Crystal record: CaLaPd4Ga2 (P-6m2)

The starting structure is a calculated one from the Open Quantum Materials Database.

Method
The geometry is from r2SCAN (our DFT code, 500 eV cutoff) under symmetry constraints. Values from PBEsol (our DFT code) and the machine-learned potential PET-OMAD-S follow a separate relaxation.

Computing times, on virtual CPUs of a shared AMD EPYC server
Method | k-points | One run
r2SCAN (our DFT code) | 10×10×4 | 71 s on 1 CPU
r2SCAN (VASP) | 10×10×4 | not given
PBEsol (our DFT code) | 10×10×4 | 49 s on 1 CPU
r2SCAN+SOC (our DFT code) | 10×10×4 | 1.7 min on 2 CPUs
OFR2 (VASP) | 10×10×4 | not given
TM (VASP) | 10×10×4 | not given
HSE06 (our DFT code) | 10×10×4 | 63 s on 12 CPUs
PET-OMAD-S | n/a | under 1 s on 1 CPU
One run is the wall time to compute the 8-atom cell from scratch, at fixed geometry with those k-points, plus any analysis of its bands, orbitals and charges, which differs between methods.

The density of states is a broadened average over interpolated bands, and can be 20% or more from the value at the Fermi level itself.

Structure
The crystal is hexagonal (P-6m2). Its primitive cell in JSON:
{"lattice_angstrom": [[4.3892, 0.0, 0.0], [-2.1946, 3.8012, 0.0], [0.0, 0.0, 9.5726]], "species": ["Ca", "Ga", "Ga", "Pd", "Pd", "Pd", "Pd", "La"], "fractional": [[0.0, 0.0, 0.0], [0.6667, 0.3333, 0.2425], [0.6667, 0.3333, 0.7575], [0.0, 0.0, 0.3127], [0.0, 0.0, 0.6873], [0.3333, 0.6667, 0.1804], [0.3333, 0.6667, 0.8196], [0.3333, 0.6667, 0.5]]}

Properties
Property | r2SCAN | PBEsol | PET-OMAD-S
Formation energy (eV/atom) | −0.815 | −0.774 | −0.770
Volume per atom (Å³) | 19.96 | 19.35 | 19.50
Bulk modulus (GPa) | n/a | 80 | 74
Density of states at E_F (states/eV per atom) | 0.48 | 0.50 | n/a
Shear modulus (GPa) | n/a | 34 | 26
Debye temperature from elasticity (K) | n/a | 256 | 224
Highest phonon at Γ (cm⁻¹) | n/a | 213 | 209

It has no band gap in r2SCAN. It has none in HSE06 either.

Stability
At 0 K, PBEsol finds no imaginary vibration at the zone centre.